Computed properties of Al4GaB5P8As2 (Cm)

Al4GaB5P8As2 was built from In2Ga3P4As (R3m; itself made from GaP by substitution) by replacing In by Al, then replacing 83.3% of the Ga by B in an ordered pattern.

VASP relaxed the cell in r2SCAN, with PBE PAW potentials (B, Al, P, Ga_d, As), a 520 eV cutoff, Gaussian smearing of 0.1 eV. A copy was also relaxed with PBEsol (VASP).

Computing times, on virtual CPUs of a shared Intel Xeon server
Method | k-points | One run
r2SCAN (VASP) | 9×5×9 | 9.5 min on 16 CPUs
PBEsol (VASP) | 9×5×9 | 2.9 min on 16 CPUs
One run is the wall time to compute the 20-atom cell from scratch, at fixed geometry with those k-points, plus any analysis of its bands, orbitals and charges, which differs between methods.

The formation energy's elemental references include orthorhombic P.

Method | Band gap (eV) | Formation energy (eV/atom) | Volume per atom (Å³)
r2SCAN | 0.34 | −0.246 | 16.31
PBEsol | 0.00 | −0.146 | 16.12

In r2SCAN the gap is indirect; the valence edge is mainly As p.

At 0 K, the machine-learned potential MACE-MPA-0 finds no imaginary vibration in a supercell of 80 atoms. Its r2SCAN energy of mixing from Al2Ga3P4As and Al2B3P4As in the R3m structure is +53 meV/atom.

The crystal is monoclinic (Cm). Its primitive cell in POSCAR format:
Al4GaB5P8As2
1.0
1.7748 3.0741 0
5.3566 -3.0926 -0.0095
0.0141 2.0412 -14.8597
P B Ga As Al
8 5 1 2 4
Direct
0.9237 0.0218 0.1526
0.4247 0.527 0.1506
0.8102 0.7297 0.3796
0.3141 0.2263 0.3718
0.224 0.9522 0.552
0.7265 0.3933 0.547
0.6325 0.1262 0.735
0.125 0.6263 0.75
0.2904 0.91 0.4191
0.7921 0.3917 0.4158
0.701 0.1033 0.598
0.1099 0.2969 0.7803
0.6076 0.8003 0.7847
0.2015 0.6003 0.5971
0.0395 0.3161 0.9211
0.5379 0.8251 0.9241
0.0017 0.0002 0.9965
0.5039 0.499 0.9921
0.8907 0.7007 0.2187
0.3931 0.2036 0.2138